Relaxed structures: Zr2TiAl3

Films of Zr2TiAl3 with (10-10) faces were cut to different thicknesses. Each has the bulk's composition, and bare surfaces. Indices refer to the conventional cell of the ordered crystal (P63/mmc). The in-plane lattice was held at the bulk's, and all atoms relaxed.

Zr2TiAl3 (P63/mmc), relaxed in PBEsol:
{"group": "P6_3/mmc", "cell": {"a": 5.373, "c": 8.649}, "sites": [["Al", "6h", 0.171, 0.342, 0.75], ["Ti", "2a", 0, 0, 0], ["Zr", "4f", "1/3", "2/3", 0.0513]]}

The (10-10) surface of Zr2TiAl3 (P63/mmc), 4.7 Å film, relaxed in r2SCAN:
12
Lattice="5.4133 0 0 0 8.7017 0 0 0 16.1809" pbc="T T F"
Al 2.707 2.175 6.445
Zr 0 0.583 6.782
Zr 0 3.768 6.782
Al 1.314 6.526 7.256
Al 4.1 6.526 7.256
Ti 2.707 0 8.09
Ti 2.707 4.351 8.09
Al 1.314 2.175 8.925
Al 4.1 2.175 8.925
Zr 0 4.934 9.399
Zr 0 8.118 9.399
Al 2.707 6.526 9.736

The (10-10) surface of Zr2TiAl3 (P63/mmc), 4.7 Å film, relaxed in PBEsol:
12
Lattice="5.3726 0 0 0 8.6505 0 0 0 16.1809" pbc="T T F"
Al 2.686 2.163 6.458
Zr 0 0.591 6.816
Zr 0 3.734 6.816
Al 1.308 6.488 7.214
Al 4.065 6.488 7.214
Ti 2.686 0 8.09
Ti 2.686 4.325 8.09
Al 1.308 2.163 8.967
Al 4.065 2.163 8.967
Zr 0 4.917 9.365
Zr 0 8.059 9.365
Al 2.686 6.488 9.722

The (10-10) surface of Zr2TiAl3 (P63/mmc), 9.3 Å film, relaxed in r2SCAN:
24
Lattice="5.4133 0 0 0 8.7017 0 0 0 20.8327" pbc="T T F"
Al 2.707 2.175 6.339
Zr 0 0.544 6.733
Zr 0 3.807 6.733
Al 1.292 6.526 7.219
Al 4.121 6.526 7.219
Ti 2.707 0.014 8
Ti 2.707 4.337 8
Al 1.33 2.175 8.9
Al 4.083 2.175 8.9
Zr 0 4.817 9.616
Al 2.707 6.526 9.628
Zr 0 8.236 9.616
Zr 2.707 0.466 11.217
Al 0 2.175 11.204
Zr 2.707 3.885 11.217
Al 1.376 6.526 11.932
Al 4.037 6.526 11.932
Ti 0 4.365 12.833
Ti 0 8.687 12.833
Al 1.415 2.175 13.614
Al 3.999 2.175 13.614
Zr 2.707 4.895 14.1
Zr 2.707 8.158 14.1
Al 0 6.526 14.494

The (10-10) surface of Zr2TiAl3 (P63/mmc), 9.3 Å film, relaxed in PBEsol:
24
Lattice="5.3726 0 0 0 8.6505 0 0 0 20.8327" pbc="T T F"
Al 2.686 2.163 6.315
Zr 0 0.558 6.804
Zr 0 3.767 6.804
Al 1.289 6.488 7.212
Al 4.084 6.488 7.212
Ti 2.686 0.042 7.984
Ti 2.686 4.284 7.984
Al 1.327 2.163 8.949
Al 4.046 2.163 8.949
Zr 0 4.794 9.619
Al 2.686 6.488 9.596
Zr 0 8.182 9.619
Zr 2.686 0.468 11.214
Al 0 2.163 11.237
Zr 2.686 3.857 11.214
Al 1.36 6.488 11.883
Al 4.013 6.488 11.883
Ti 0 4.367 12.849
Ti 0 8.609 12.849
Al 1.397 2.163 13.621
Al 3.975 2.163 13.621
Zr 2.686 4.884 14.029
Zr 2.686 8.092 14.029
Al 0 6.488 14.518

The (10-10) surface of Zr2TiAl3 (P63/mmc), 14.0 Å film, relaxed in r2SCAN:
36
Lattice="5.4133 0 0 0 8.7017 0 0 0 25.4845" pbc="T T F"
Al 2.707 2.175 6.319
Zr 0 0.546 6.726
Zr 0 3.805 6.726
Al 1.289 6.526 7.171
Al 4.124 6.526 7.171
Ti 2.707 4.362 7.961
Ti 2.707 8.691 7.961
Al 1.343 2.175 8.862
Al 4.07 2.175 8.862
Zr 0 4.82 9.626
Al 2.707 6.526 9.611
Zr 0 8.233 9.626
Al 0 2.175 11.138
Zr 2.707 0.465 11.204
Zr 2.707 3.885 11.204
Al 1.394 6.526 11.919
Al 4.02 6.526 11.919
Ti 0 0 12.742
Ti 0 4.351 12.742
Al 1.394 2.175 13.566
Al 4.02 2.175 13.566
Zr 2.707 4.816 14.28
Al 0 6.526 14.346
Zr 2.707 8.236 14.28
Zr 0 0.469 15.858
Al 2.707 2.175 15.873
Zr 0 3.882 15.858
Al 1.343 6.526 16.622
Al 4.07 6.526 16.622
Ti 2.707 0.011 17.524
Ti 2.707 4.34 17.524
Al 1.289 2.175 18.313
Al 4.124 2.175 18.313
Zr 0 4.897 18.758
Zr 0 8.156 18.758
Al 2.707 6.526 19.166

The (10-10) surface of Zr2TiAl3 (P63/mmc), 14.0 Å film, relaxed in PBEsol:
36
Lattice="5.3726 0 0 0 8.6505 0 0 0 25.4845" pbc="T T F"
Al 2.686 2.163 6.333
Zr 0 0.55 6.809
Zr 0 3.776 6.809
Al 1.286 6.488 7.178
Al 4.087 6.488 7.178
Ti 2.686 0.004 7.972
Ti 2.686 4.321 7.972
Al 1.34 2.163 8.913
Al 4.033 2.163 8.913
Al 2.686 6.488 9.61
Zr 0 4.793 9.654
Zr 0 8.182 9.654
Zr 2.686 0.457 11.225
Al 0 2.163 11.162
Zr 2.686 3.868 11.225
Al 1.381 6.488 11.915
Al 3.991 6.488 11.915
Ti 0 0 12.742
Ti 0 4.325 12.742
Al 1.381 2.163 13.57
Al 3.991 2.163 13.57
Zr 2.686 4.782 14.259
Al 0 6.488 14.323
Zr 2.686 8.194 14.259
Zr 0 0.468 15.83
Zr 0 3.857 15.83
Al 2.686 2.163 15.874
Al 1.34 6.488 16.572
Al 4.033 6.488 16.572
Ti 2.686 4.33 17.513
Ti 2.686 8.646 17.513
Al 1.286 2.163 18.306
Al 4.087 2.163 18.306
Zr 0 4.875 18.676
Zr 0 8.101 18.676
Al 2.686 6.488 19.151
